Relaxed structures: CoCuAl2

In CoCuAl2, every Al atom was replaced by Ti, Ga, In or Sn. Each began in the structure of CoCuAl2, and the atoms and the lattice relaxed within its symmetry.

CoCuAl2 (Imm2), relaxed in HSE12s (our DFT code) (doubtful: it relaxed to a cell whose proportions differ from the given one's by over 8%):
{"group": "Imm2", "cell": {"a": 3.138, "b": 3.802, "c": 8.151}, "sites": [["Al", "2a", 0, 0, 0.4982], ["Al", "2b", 0, 0.5, 0.2654], ["Co", "2a", 0, 0, 0.9962], ["Cu", "2b", 0, 0.5, 0.7473]]}

CoCuTi2 (Imm2), relaxed in r2SCAN (our DFT code):
{"group": "Imm2", "cell": {"a": 3.02, "b": 4.13, "c": 8.71}, "sites": [["Co", "2a", 0, 0, 0.9976], ["Cu", "2b", 0, 0.5, 0.7341], ["Ti", "2a", 0, 0, 0.5021], ["Ti", "2b", 0, 0.5, 0.2735]]}

CoCuTi2 (Imm2), relaxed in HSE12s (our DFT code) (doubtful: it relaxed to a cell whose proportions differ from the given one's by over 8%):
{"group": "Imm2", "cell": {"a": 2.903, "b": 4.264, "c": 8.848}, "sites": [["Co", "2a", 0, 0, 0.996], ["Cu", "2b", 0, 0.5, 0.7312], ["Ti", "2a", 0, 0, 0.5027], ["Ti", "2b", 0, 0.5, 0.2774]]}

CoCuTi2 (Imm2), relaxed in HSE06 (our DFT code):
{"group": "Imm2", "cell": {"a": 2.911, "b": 4.249, "c": 8.847}, "sites": [["Co", "2a", 0, 0, 0.9955], ["Cu", "2b", 0, 0.5, 0.7313], ["Ti", "2a", 0, 0, 0.5025], ["Ti", "2b", 0, 0.5, 0.2779]]}

CoCuGa2 (I-4m2), relaxed in HSE12s (our DFT code):
{"group": "I-4m2", "cell": {"a": 3.532, "c": 7.993}, "sites": [["Co", "2c", 0, 0.5, 0.25], ["Cu", "2b", 0, 0, 0.5], ["Ga", "2a", 0, 0, 0], ["Ga", "2d", 0, 0.5, 0.75]]}

CoCuGa2 (started in I-4m2), relaxed in HSE06 (our DFT code):
{"group": "Imm2", "cell": {"a": 3.528, "b": 3.529, "c": 8.017}, "sites": [["Co", "2a", 0, 0, 0.9983], ["Cu", "2b", 0, 0.5, 0.7482], ["Ga", "2a", 0, 0, 0.4982], ["Ga", "2b", 0, 0.5, 0.2481]]}

CoCuIn2 (Imm2), spin-polarized, unstable to distortion according to a learned potential, relaxed in r2SCAN (our DFT code) (doubtful):
{"group": "Imm2", "cell": {"a": 2.915, "b": 4.343, "c": 10.933}, "sites": [["Co", "2a", 0, 0, 0.0045], ["Cu", "2b", 0, 0.5, 0.6931], ["In", "2a", 0, 0, 0.5165], ["In", "2b", 0, 0.5, 0.2931]]}

CoCuSn2 (I-4m2), spin-polarized, unstable to distortion according to a learned potential, relaxed in LDA (GPAW):
{"group": "I-4m2", "cell": {"a": 3.808, "c": 8.714}, "sites": [["Co", "2a", 0, 0, 0], ["Cu", "2c", 0, 0.5, 0.25], ["Sn", "2b", 0, 0, 0.5], ["Sn", "2d", 0, 0.5, 0.75]]}

CoCuSn2 (started in I-4m2), spin-polarized, unstable to distortion according to a learned potential, relaxed in r2SCAN (our DFT code) (doubtful):
{"group": "Imm2", "cell": {"a": 3.942, "b": 3.943, "c": 8.827}, "sites": [["Co", "2a", 0, 0, 0.0017], ["Cu", "2b", 0, 0.5, 0.7519], ["Sn", "2a", 0, 0, 0.5018], ["Sn", "2b", 0, 0.5, 0.2518]]}

CoCuTi2 (Imm2), held on the lattice of CoCuAl2, relaxed in PBEsol (our DFT code):
{"group": "Imm2", "cell": {"a": 3.356, "b": 3.654, "c": 7.923}, "sites": [["Co", "2a", 0, 0, 0.9956], ["Cu", "2b", 0, 0.5, 0.7494], ["Ti", "2a", 0, 0, 0.5045], ["Ti", "2b", 0, 0.5, 0.2577]]}

CoCuTi2 (Imm2), held on the lattice of CoCuAl2, relaxed in r2SCAN (our DFT code):
{"group": "Imm2", "cell": {"a": 3.215, "b": 3.772, "c": 8.032}, "sites": [["Co", "2a", 0, 0, 0.9948], ["Cu", "2b", 0, 0.5, 0.746], ["Ti", "2a", 0, 0, 0.5045], ["Ti", "2b", 0, 0.5, 0.2619]]}

CoCuTi2 (Imm2), held on the lattice of CoCuAl2, relaxed in HSE12s (our DFT code) (doubtful: it relaxed to a cell whose proportions differ from the given one's by over 8%):
{"group": "Imm2", "cell": {"a": 3.137, "b": 3.803, "c": 8.152}, "sites": [["Co", "2a", 0, 0, 0.9933], ["Cu", "2b", 0, 0.5, 0.7433], ["Ti", "2a", 0, 0, 0.5045], ["Ti", "2b", 0, 0.5, 0.2661]]}

CoCuTi2 (Imm2), held on the lattice of CoCuAl2, relaxed in HSE06 (our DFT code):
{"group": "Imm2", "cell": {"a": 3.216, "b": 3.758, "c": 8.092}, "sites": [["Co", "2a", 0, 0, 0.992], ["Cu", "2b", 0, 0.5, 0.7457], ["Ti", "2a", 0, 0, 0.5053], ["Ti", "2b", 0, 0.5, 0.2643]]}
